Relaxed structures: Mo4As3P

In Mo4As3P, one As atom in 12 (site 1 of 3) was replaced by Si, Ni or Sb. All runs used one cell of 32 atoms, in which the atoms and the lattice relaxed.

Mo4As3P (Pm), relaxed in HSE06:
{"group": "Pm", "cell": {"a": 5.92, "b": 3.304, "c": 6.323, "beta": 90.2}, "sites": [["As", "1a", 0.1842, 0, 0.5687], ["As", "1a", 0.686, 0, 0.9343], ["As", "1b", 0.8103, 0.5, 0.4298], ["Mo", "1a", 0.0247, 0, 0.181], ["Mo", "1a", 0.5051, 0, 0.3101], ["Mo", "1b", 0.4839, 0.5, 0.6877], ["Mo", "1b", 0.9925, 0.5, 0.8216], ["P", "1b", 0.3133, 0.5, 0.0668]]}

Si substituting for As (site 1 of 3) in Mo4As3P (Pm), 1 in 12, relaxed in r2SCAN:
32
Lattice="-5.8952 0 6.3556 5.9284 0 6.387 5.9118 6.6863 0.0157" pbc="T T T"
Mo 2.88 1.67 1.991
Mo 2.877 5.047 1.995
As 1.1 0 2.734
As 1.11 3.333 2.728
As -1.12 1.668 3.638
As 4.794 1.685 3.659
As 4.792 5.019 3.653
Mo -2.927 0 4.398
Mo 3.005 0 4.39
Mo 2.986 3.34 4.417
Mo 0.172 0 5.208
Mo 0.173 3.321 5.214
Mo 6.085 3.366 5.23
P 1.839 5.016 5.949
P 1.916 1.628 5.97
P 7.828 5.058 5.985
As -1.822 0 6.784
Si 4.01 0 6.782
As 4.085 3.329 6.806
As -1.827 3.357 6.791
Mo 5.858 1.64 7.517
Mo -0.01 1.674 7.503
Mo -0.054 5.047 7.502
Mo 5.902 5.012 7.518
Mo 2.894 1.639 8.366
Mo 2.897 5.016 8.363
As 1.108 0 9.127
As 1.127 3.353 9.099
As 4.811 5.002 10.03
Mo 3.002 3.347 10.788
Mo 0.127 0 11.613
P 1.856 1.671 12.32

Si substituting for As (site 1 of 3) in Mo4As3P (Pm), 1 in 12, relaxed in PBEsol:
32
Lattice="-5.838 0 6.3656 5.8675 0 6.394 5.8528 6.5812 0.0142" pbc="T T T"
Mo 2.852 1.644 1.981
Mo 2.85 4.96 1.987
As 1.074 0 2.755
As 1.08 3.281 2.752
As -1.094 1.642 3.625
As 4.759 1.656 3.646
As 4.758 4.94 3.639
Mo -2.902 0 4.415
Mo 2.965 0 4.406
Mo 2.95 3.29 4.429
Mo 0.161 0 5.207
Mo 0.164 3.271 5.216
Mo 6.017 3.31 5.23
P 1.908 1.604 5.994
P 1.843 4.937 5.976
P 7.76 4.977 6.009
As -1.824 0 6.775
Si 3.96 0 6.773
As -1.83 3.304 6.779
As 4.023 3.277 6.794
Mo -0.009 1.647 7.523
Mo 5.807 1.62 7.533
Mo 5.844 4.935 7.537
Mo -0.046 4.961 7.519
Mo 2.865 1.621 8.367
Mo 2.867 4.937 8.361
As 1.095 3.3 9.132
As 1.084 0 9.156
As 4.774 4.925 10.026
Mo 2.965 3.291 10.808
Mo 0.127 0 11.618
P 1.858 1.644 12.356

Si substituting for As (site 1 of 3) in Mo4As3P (Pm), 1 in 12, relaxed in HSE06:
32
Lattice="-5.8738 0 6.3147 5.9056 0 6.3448 5.8897 6.6041 0.0151" pbc="T T T"
Mo 2.867 1.653 1.983
Mo 2.859 4.979 1.992
As 1.084 0 2.719
As 1.09 3.291 2.717
As -1.104 1.648 3.606
As 4.788 1.662 3.631
As 4.786 4.957 3.621
Mo -2.915 0 4.359
Mo 2.992 0 4.351
Mo 2.978 3.297 4.378
Mo 0.168 0 5.176
Mo 0.173 3.281 5.185
Mo 6.062 3.323 5.2
P 1.919 1.609 5.937
P 1.854 4.952 5.919
P 7.808 4.995 5.952
As -1.83 0 6.733
Si 3.99 0 6.738
As -1.834 3.318 6.738
As 4.056 3.286 6.753
Mo -0.054 4.979 7.449
Mo 5.836 1.625 7.465
Mo -0.016 1.655 7.451
Mo 5.874 4.949 7.466
Mo 2.875 1.625 8.322
Mo 2.883 4.951 8.313
As 1.106 3.313 9.047
As 1.089 0 9.072
As 4.804 4.942 9.961
Mo 2.994 3.307 10.708
Mo 0.135 0 11.542
P 1.87 1.652 12.249

Ni substituting for As (site 1 of 3) in Mo4As3P (Pm), 1 in 12, relaxed in r2SCAN:
32
Lattice="-5.9165 0 6.356 5.9272 0 6.3662 5.9218 6.6712 0.0051" pbc="T T T"
Mo 2.871 1.674 1.98
Mo 2.892 4.995 1.995
As 1.115 0 2.745
As 1.101 3.316 2.705
As -1.138 1.669 3.648
As 4.784 1.675 3.649
As 4.783 5.002 3.653
Mo -2.918 0 4.385
Mo 2.998 0 4.413
Mo 2.97 3.33 4.399
Mo 0.148 0 5.202
Mo 0.172 3.336 5.195
Mo 6.094 3.335 5.2
P 1.853 5.001 5.933
P 1.908 1.604 5.988
P 7.829 5.067 5.993
As -1.85 0 6.776
Ni 3.929 0 6.753
As 4.103 3.311 6.777
As -1.819 3.361 6.772
Mo -0.029 1.642 7.494
Mo 5.845 1.566 7.457
Mo 5.893 5.029 7.499
Mo -0.077 5.105 7.452
Mo 2.876 4.997 8.341
Mo 2.898 1.676 8.356
As 1.136 0 9.105
As 1.106 3.356 9.066
As 4.789 4.996 10.01
Mo 2.975 3.341 10.76
Mo 0.139 0 11.621
P 1.858 1.67 12.294

Ni substituting for As (site 1 of 3) in Mo4As3P (Pm), 1 in 12, relaxed in PBEsol:
32
Lattice="-5.8547 0 6.3713 5.8606 0 6.3772 5.8577 6.5619 0.0029" pbc="T T T"
Mo 2.838 1.641 1.975
Mo 2.86 4.905 1.99
As 1.066 3.259 2.733
As 1.081 0 2.769
As -1.109 1.64 3.635
As 4.75 1.648 3.634
As 4.749 4.922 3.638
Mo -2.893 0 4.403
Mo 2.958 0 4.431
Mo 2.931 3.279 4.411
Mo 0.139 0 5.204
Mo 0.163 3.277 5.204
Mo 6.02 3.285 5.207
P -4.003 1.641 5.959
P 1.902 1.58 6.018
P 1.855 4.921 5.961
P 7.76 4.982 6.021
As -1.851 0 6.772
Ni 3.886 0 6.751
As -1.827 3.303 6.766
As 4.031 3.259 6.769
Mo 5.788 1.549 7.48
Mo -0.025 1.618 7.517
Mo 5.833 4.944 7.52
Mo -0.069 5.013 7.477
Mo 2.841 4.921 8.349
Mo 2.862 1.657 8.364
As 1.101 0 9.145
As 1.069 3.303 9.108
As 4.753 4.914 10.008
Mo 2.934 3.283 10.786
Mo 0.13 0 11.627

Ni substituting for As (site 1 of 3) in Mo4As3P (Pm), 1 in 12, relaxed in HSE06:
32
Lattice="-5.874 0 6.3406 5.879 0 6.3456 5.8765 6.5818 0.0025" pbc="T T T"
Mo 2.833 1.648 1.975
Mo 2.857 4.921 2.013
As 1.067 0 2.74
As 1.066 3.268 2.713
As -1.116 1.642 3.636
As 4.756 1.65 3.628
As 4.761 4.94 3.638
Mo -2.893 0 4.363
Mo 2.954 0 4.361
Mo 2.95 3.286 4.379
Mo 0.156 0 5.191
Mo 0.169 3.301 5.188
Mo 6.046 3.281 5.191
P -4.012 1.647 5.918
P 1.865 4.935 5.921
P 1.929 1.575 5.99
P 7.805 5.006 5.992
As -1.855 0 6.75
Ni 3.894 0 6.712
As -1.828 3.314 6.747
As 4.049 3.268 6.75
Mo 5.799 1.545 7.422
Mo -0.077 5.037 7.419
Mo -0.028 1.622 7.463
Mo 5.849 4.959 7.465
Mo 2.835 4.933 8.318
Mo 2.86 1.661 8.357
As 1.1 0 9.092
As 1.069 3.314 9.056
As 4.758 4.932 9.971
Mo 2.952 3.295 10.722
Mo 0.148 0 11.584

Sb substituting for As (site 1 of 3) in Mo4As3P (Pm), 1 in 12, relaxed in r2SCAN:
32
Lattice="-5.9716 0 6.3807 5.985 0 6.3936 5.9783 6.7299 0.0064" pbc="T T T"
Mo 2.879 1.69 1.986
Mo 2.876 4.98 2.044
As 1.088 0 2.7
As 1.104 3.37 2.796
As -1.154 1.696 3.657
As 4.825 1.663 3.651
As 4.825 5.034 3.664
Mo 2.977 0 4.338
Mo -2.951 0 4.415
Mo 3.034 3.348 4.429
Mo 0.142 0 5.21
Mo 6.131 3.349 5.248
Mo 0.153 3.381 5.241
P 1.833 1.682 5.938
P 1.878 5.043 5.946
P 7.812 5.048 5.945
As -1.829 0 6.832
Sb 4.104 0 6.805
As -1.858 3.353 6.822
As 4.12 3.377 6.829
Mo -0.029 1.699 7.527
Mo 6 1.779 7.539
Mo 0.022 4.951 7.533
Mo 5.949 5.031 7.534
Mo 2.883 1.75 8.431
Mo 2.886 5.039 8.373
As 1.155 0 9.106
As 1.111 3.36 9.183
As 4.832 5.066 10.038
Mo 3.04 3.382 10.816
Mo 0.232 0 11.558
P 1.884 1.687 12.333

Sb substituting for As (site 1 of 3) in Mo4As3P (Pm), 1 in 12, relaxed in PBEsol:
32
Lattice="-5.9081 0 6.3872 5.9183 0 6.3972 5.9132 6.6281 0.005" pbc="T T T"
Mo 2.849 1.666 1.977
Mo 2.848 4.896 2.03
As 1.055 0 2.722
As 1.075 3.321 2.816
As 4.787 1.635 3.637
As -1.122 1.672 3.642
As 4.791 4.956 3.647
Mo -2.92 0 4.423
Mo 2.932 0 4.353
Mo 2.995 3.297 4.439
Mo 0.133 0 5.211
Mo 0.143 3.334 5.237
Mo 6.056 3.294 5.242
P 1.83 1.661 5.964
P 1.88 4.966 5.966
P 7.743 4.967 5.969
As -1.839 0 6.818
Sb 4.045 0 6.795
As -1.856 3.301 6.808
As 4.057 3.328 6.813
Mo -0.029 1.668 7.544
Mo 0.026 4.881 7.546
Mo 5.884 4.96 7.549
Mo 5.939 1.748 7.551
Mo 2.853 1.732 8.422
Mo 2.854 4.962 8.369
As 1.128 0 9.129
As 1.08 3.307 9.208
As 4.792 4.993 10.029
Mo 3 3.331 10.831
Mo 0.226 0 11.565
P 1.885 1.662 12.358

Sb substituting for As (site 1 of 3) in Mo4As3P (Pm), 1 in 12, relaxed in HSE06:
32
Lattice="-5.945 0 6.3444 5.9537 0 6.3529 5.9494 6.6417 0.0042" pbc="T T T"
Mo 2.863 1.666 1.977
Mo 2.855 4.923 2.029
As 1.068 0 2.697
As 1.083 3.328 2.783
As 4.814 1.641 3.621
As -1.134 1.675 3.624
As 4.816 4.967 3.628
Mo 2.963 0 4.306
Mo -2.937 0 4.378
Mo 3.017 3.307 4.393
Mo 0.142 0 5.185
Mo 0.15 3.339 5.213
Mo 6.1 3.303 5.218
P 1.842 1.663 5.915
P 1.89 4.977 5.921
P 7.791 4.979 5.919
As -1.844 0 6.778
Sb 4.072 0 6.752
As -1.863 3.31 6.774
As 4.086 3.331 6.779
Mo -0.037 1.67 7.482
Mo 5.965 1.746 7.49
Mo 0.016 4.896 7.486
Mo 5.912 4.971 7.486
Mo 2.868 4.976 8.325
Mo 2.859 1.719 8.378
As 1.123 0 9.062
As 1.087 3.314 9.132
As 4.819 5.001 9.97
Mo 3.022 3.335 10.742
Mo 0.228 0 11.496
P 1.894 1.665 12.27

Sb substituting for As (site 1 of 3) in Mo4As3P (Pm), 1 in 12, relaxed in HSEsol:
32
Lattice="-5.8981 0 6.32 5.9078 0 6.3295 5.903 6.5917 0.0047" pbc="T T T"
Mo 2.842 1.652 1.97
Mo 2.835 4.888 2.021
As 1.055 0 2.691
As 1.073 3.304 2.776
As 4.782 1.628 3.605
As -1.119 1.663 3.606
As 4.784 4.929 3.611
Mo 2.94 0 4.294
Mo -2.912 0 4.36
Mo 2.995 3.281 4.378
Mo 0.135 0 5.163
Mo 0.145 3.314 5.191
Mo 6.048 3.278 5.195
P 1.831 1.65 5.894
P 1.88 4.939 5.9
P 7.734 4.941 5.899
As -1.836 0 6.75
Sb 4.039 0 6.724
As -1.854 3.285 6.747
As 4.049 3.306 6.752
Mo -0.036 1.658 7.456
Mo 5.92 1.734 7.465
Mo 0.017 4.858 7.46
Mo 5.866 4.933 7.46
Mo 2.84 1.704 8.346
Mo 2.847 4.94 8.295
As 1.111 0 9.03
As 1.078 3.288 9.1
As 4.787 4.963 9.93
Mo 3 3.311 10.703
Mo 0.225 0 11.453
P 1.885 1.653 12.224
